Relaxed structures: Y2TeSe

One point defect at a time was put into Y2TeSe: Te-on-Se antisite; Y vacancy (site 2 of 2). The perfect cell has 28 atoms. Its lattice was held, and the atoms relaxed.

Y2TeSe (R3m), relaxed in r2SCAN:
{"group": "R3m", "cell": {"a": 4.111, "c": 21.793}, "sites": [["Se", "3a", 0, 0, 0.5962], ["Te", "3a", 0, 0, 0.4258], ["Y", "3a", 0, 0, 0.1874], ["Y", "3a", 0, 0, 0.9997]]}

Y2TeSe (R3m), relaxed in PBEsol:
{"group": "R3m", "cell": {"a": 4.043, "c": 21.599}, "sites": [["Se", "3a", 0, 0, 0.4046], ["Te", "3a", 0, 0, 0.5737], ["Y", "3a", 0, 0, 0.0001], ["Y", "3a", 0, 0, 0.8126]]}

A neutral Te-on-Se antisite in Y2TeSe (R3m), 28-atom cell, relaxed in r2SCAN:
{"group": "R3", "cell": {"a": 10.877, "c": 21.793}, "sites": [["Se", "9b", 0.0471, 0.8103, 0.7852], ["Se", "9b", 0.1433, 0.4296, 0.118], ["Te", "3a", 0, 0, 0.1183], ["Te", "3a", 0, 0, 0.2887], ["Te", "9b", 0.0477, 0.8105, 0.9556], ["Te", "9b", 0.1463, 0.4308, 0.288], ["Y", "3a", 0, 0, 0.526], ["Y", "3a", 0, 0, 0.7152], ["Y", "9b", 0.0475, 0.8092, 0.3812], ["Y", "9b", 0.0486, 0.8018, 0.1955], ["Y", "9b", 0.135, 0.4184, 0.7124], ["Y", "9b", 0.1429, 0.428, 0.527]]}

A neutral Te-on-Se antisite in Y2TeSe (R3m), 28-atom cell, relaxed in PBEsol:
{"group": "R3", "cell": {"a": 10.698, "c": 21.599}, "sites": [["Se", "9b", 0.0471, 0.2372, 0.8336], ["Se", "9b", 0.1433, 0.7133, 0.1663], ["Te", "3a", 0, 0, 0.1674], ["Te", "3a", 0, 0, 0.998], ["Te", "9b", 0.0491, 0.2355, 0.6649], ["Te", "9b", 0.144, 0.7142, 0.997], ["Y", "3a", 0, 0, 0.5707], ["Y", "3a", 0, 0, 0.7598], ["Y", "9b", 0.0477, 0.2386, 0.4252], ["Y", "9b", 0.0502, 0.2492, 0.2402], ["Y", "9b", 0.1351, 0.7151, 0.7569], ["Y", "9b", 0.1426, 0.714, 0.5715]]}

A neutral Y vacancy (site 2 of 2) in Y2TeSe (R3m), 28-atom cell, relaxed in r2SCAN:
{"group": "R3", "cell": {"a": 10.877, "c": 21.793}, "sites": [["Se", "3a", 0, 0, 0.9739], ["Se", "9b", 0.0435, 0.8059, 0.6428], ["Se", "9b", 0.1447, 0.429, 0.9758], ["Te", "3a", 0, 0, 0.1462], ["Te", "9b", 0.0463, 0.8081, 0.8118], ["Te", "9b", 0.1413, 0.4272, 0.1466], ["Y", "3a", 0, 0, 0.5693], ["Y", "9b", 0.0487, 0.8148, 0.0513], ["Y", "9b", 0.0507, 0.8118, 0.2376], ["Y", "9b", 0.1378, 0.4298, 0.3841], ["Y", "9b", 0.1431, 0.4268, 0.5711]]}

A neutral Y vacancy (site 2 of 2) in Y2TeSe (R3m), 28-atom cell, relaxed in PBEsol:
{"group": "R3", "cell": {"a": 10.698, "c": 21.599}, "sites": [["Se", "3a", 0, 0, 0.4536], ["Se", "9b", 0.0485, 0.2354, 0.1183], ["Se", "9b", 0.1409, 0.7119, 0.4519], ["Te", "3a", 0, 0, 0.2829], ["Te", "9b", 0.0473, 0.238, 0.9495], ["Te", "9b", 0.1421, 0.7135, 0.2839], ["Y", "3a", 0, 0, 0.8591], ["Y", "9b", 0.0438, 0.2382, 0.7111], ["Y", "9b", 0.0485, 0.2395, 0.5244], ["Y", "9b", 0.1444, 0.7174, 0.8578], ["Y", "9b", 0.1465, 0.7153, 0.0441]]}
